Relaxed structures: Hf2Sn2S3Se5

In Hf2Sn2S3Se5, one Se atom in 15 (site 3 of 5) was replaced by As, Br or Bi. All runs used one cell of 36 atoms, in which the atoms and the lattice relaxed.

As substituting for Se (site 3 of 5) in Hf2Sn2S3Se5 (P3m1), 1 in 15, relaxed in r2SCAN+D3(BJ):
{"group": "P31m", "cell": {"a": 6.473, "c": 24.144}, "sites": [["As", "1a", 0, 0, 0.3137], ["Hf", "3c", 0, 0.6667, 0.0027], ["Hf", "3c", 0, 0.6705, 0.2491], ["S", "1a", 0, 0, 0.0601], ["S", "1a", 0, 0, 0.5593], ["S", "2b", "1/3", "2/3", 0.0602], ["S", "2b", "1/3", "2/3", 0.5593], ["S", "3c", 0, 0.3334, 0.9453], ["Se", "1a", 0, 0, 0.8174], ["Se", "2b", "1/3", "2/3", 0.3132], ["Se", "2b", "1/3", "2/3", 0.8174], ["Se", "3c", 0, 0.333, 0.4333], ["Se", "3c", 0, 0.3333, 0.6848], ["Se", "3c", 0, 0.3344, 0.1841], ["Sn", "3c", 0, 0.6667, 0.7511], ["Sn", "3c", 0, 0.6668, 0.4994]]}

As substituting for Se (site 3 of 5) in Hf2Sn2S3Se5 (P3m1), 1 in 15, relaxed in rVV10:
{"group": "P31m", "cell": {"a": 6.588, "c": 23.967}, "sites": [["As", "1a", 0, 0, 0.3158], ["Hf", "3c", 0, 0.6668, 0.0021], ["Hf", "3c", 0, 0.6711, 0.2492], ["S", "1a", 0, 0, 0.0602], ["S", "1a", 0, 0, 0.5627], ["S", "2b", "1/3", "2/3", 0.0602], ["S", "2b", "1/3", "2/3", 0.5629], ["S", "3c", 0, 0.3334, 0.9441], ["Se", "1a", 0, 0, 0.8189], ["Se", "2b", "1/3", "2/3", 0.3145], ["Se", "2b", "1/3", "2/3", 0.8189], ["Se", "3c", 0, 0.333, 0.4322], ["Se", "3c", 0, 0.3333, 0.6815], ["Se", "3c", 0, 0.3346, 0.183], ["Sn", "3c", 0, 0.6666, 0.7502], ["Sn", "3c", 0, 0.6667, 0.5008]]}

Br substituting for Se (site 3 of 5) in Hf2Sn2S3Se5 (P3m1), 1 in 15, spin-polarized, relaxed in r2SCAN+D3(BJ):
{"group": "P31m", "cell": {"a": 6.464, "c": 24.521}, "sites": [["Br", "1a", 0, 0, 0.3111], ["Hf", "3c", 0, 0.6464, 0.2439], ["Hf", "3c", 0, 0.6666, 0.0004], ["S", "1a", 0, 0, 0.0573], ["S", "1a", 0, 0, 0.5628], ["S", "2b", "1/3", "2/3", 0.0574], ["S", "2b", "1/3", "2/3", 0.5626], ["S", "3c", 0, 0.3333, 0.9439], ["Se", "1a", 0, 0, 0.8178], ["Se", "2b", "1/3", "2/3", 0.3104], ["Se", "2b", "1/3", "2/3", 0.8178], ["Se", "3c", 0, 0.3239, 0.1815], ["Se", "3c", 0, 0.3332, 0.4384], ["Se", "3c", 0, 0.3333, 0.6871], ["Sn", "3c", 0, 0.6667, 0.7524], ["Sn", "3c", 0, 0.6669, 0.5039]]}

Br substituting for Se (site 3 of 5) in Hf2Sn2S3Se5 (P3m1), 1 in 15, spin-polarized, relaxed in rVV10:
{"group": "P31m", "cell": {"a": 6.577, "c": 24.323}, "sites": [["Br", "1a", 0, 0, 0.3123], ["Hf", "3c", 0, 0.6448, 0.2438], ["Hf", "3c", 0, 0.6665, 0.0002], ["S", "1a", 0, 0, 0.0579], ["S", "1a", 0, 0, 0.566], ["S", "2b", "1/3", "2/3", 0.0581], ["S", "2b", "1/3", "2/3", 0.5658], ["S", "3c", 0, 0.3333, 0.9431], ["Se", "1a", 0, 0, 0.8194], ["Se", "2b", "1/3", "2/3", 0.3119], ["Se", "2b", "1/3", "2/3", 0.8195], ["Se", "3c", 0, 0.3232, 0.1801], ["Se", "3c", 0, 0.3332, 0.437], ["Se", "3c", 0, 0.3334, 0.6837], ["Sn", "3c", 0, 0.6667, 0.7515], ["Sn", "3c", 0, 0.6669, 0.505]]}

Bi substituting for Se (site 3 of 5) in Hf2Sn2S3Se5 (P3m1), 1 in 15, spin-polarized, relaxed in r2SCAN+D3(BJ):
{"group": "P31m", "cell": {"a": 6.465, "c": 24.685}, "sites": [["Bi", "1a", 0, 0, 0.3264], ["Hf", "3c", 0, 0.6627, 0.2417], ["Hf", "3c", 0, 0.6666, 0.9991], ["S", "1a", 0, 0, 0.0555], ["S", "1a", 0, 0, 0.5635], ["S", "2b", "1/3", "2/3", 0.0555], ["S", "2b", "1/3", "2/3", 0.5642], ["S", "3c", 0, 0.3333, 0.9429], ["Se", "1a", 0, 0, 0.8174], ["Se", "2b", "1/3", "2/3", 0.3078], ["Se", "2b", "1/3", "2/3", 0.8174], ["Se", "3c", 0, 0.3318, 0.1794], ["Se", "3c", 0, 0.3332, 0.6876], ["Se", "3c", 0, 0.3362, 0.4405], ["Sn", "3c", 0, 0.6662, 0.5055], ["Sn", "3c", 0, 0.6667, 0.7525]]}

Bi substituting for Se (site 3 of 5) in Hf2Sn2S3Se5 (P3m1), 1 in 15, spin-polarized, relaxed in rVV10:
{"group": "P31m", "cell": {"a": 6.584, "c": 24.379}, "sites": [["Bi", "1a", 0, 0, 0.3304], ["Hf", "3c", 0, 0.6602, 0.2429], ["Hf", "3c", 0, 0.6666, 0.9994], ["S", "1a", 0, 0, 0.0567], ["S", "1a", 0, 0, 0.5653], ["S", "2b", "1/3", "2/3", 0.0567], ["S", "2b", "1/3", "2/3", 0.5665], ["S", "3c", 0, 0.3334, 0.9424], ["Se", "1a", 0, 0, 0.819], ["Se", "2b", "1/3", "2/3", 0.3103], ["Se", "2b", "1/3", "2/3", 0.8189], ["Se", "3c", 0, 0.3299, 0.1791], ["Se", "3c", 0, 0.3332, 0.6837], ["Se", "3c", 0, 0.3376, 0.4372], ["Sn", "3c", 0, 0.6661, 0.5054], ["Sn", "3c", 0, 0.6669, 0.7513]]}
